Relaxed structures: MnPd2Sb

In MnPd2Sb, the spins of the Mn atoms were started parallel, alternating in sign from one plane of Mn to the next, or absent. The atoms, the lattice and the sizes of the moments relaxed in each state.

MnPd2Sb (P4/mmm), spins ferromagnetic, unstable to distortion according to a learned potential, relaxed in rSCAN (VASP):
{"group": "P4/mmm", "cell": {"a": 4.199, "c": 3.789}, "sites": [["Mn", "1a", 0, 0, 0], ["Pd", "2e", 0, 0.5, 0.5], ["Sb", "1c", 0.5, 0.5, 0]]}

MnPd2Sb (P4/mmm), spins alternating (001) planes, relaxed in PBE (our DFT code):
{"group": "P4/mmm", "cell": {"a": 4.086, "c": 3.977}, "sites": [["Mn", "1a", 0, 0, 0], ["Pd", "2e", 0, 0.5, 0.5], ["Sb", "1c", 0.5, 0.5, 0]]}

MnPd2Sb (started in P4/mmm), spins alternating (100) planes, relaxed in PBE (our DFT code):
{"group": "Pmmm", "cell": {"a": 3.83, "b": 4.168, "c": 4.228}, "sites": [["Mn", "1a", 0, 0, 0], ["Pd", "1d", 0.5, 0, 0.5], ["Pd", "1f", 0.5, 0.5, 0], ["Sb", "1g", 0, 0.5, 0.5]]}

MnPd2Sb (P4/mmm), spins alternating (110) planes, relaxed in PBE (our DFT code):
{"group": "P4/mmm", "cell": {"a": 4.162, "c": 3.873}, "sites": [["Mn", "1a", 0, 0, 0], ["Pd", "2e", 0, 0.5, 0.5], ["Sb", "1c", 0.5, 0.5, 0]]}

MnPd2Sb (P4/mmm), no spin, relaxed in PBE (our DFT code):
{"group": "P4/mmm", "cell": {"a": 3.876, "c": 4.14}, "sites": [["Mn", "1a", 0, 0, 0], ["Pd", "2e", 0, 0.5, 0.5], ["Sb", "1c", 0.5, 0.5, 0]]}

MnPd2Sb (P4/mmm), no spin, relaxed in rSCAN (VASP):
{"group": "P4/mmm", "cell": {"a": 3.83, "c": 4.134}, "sites": [["Mn", "1a", 0, 0, 0], ["Pd", "2e", 0, 0.5, 0.5], ["Sb", "1c", 0.5, 0.5, 0]]}
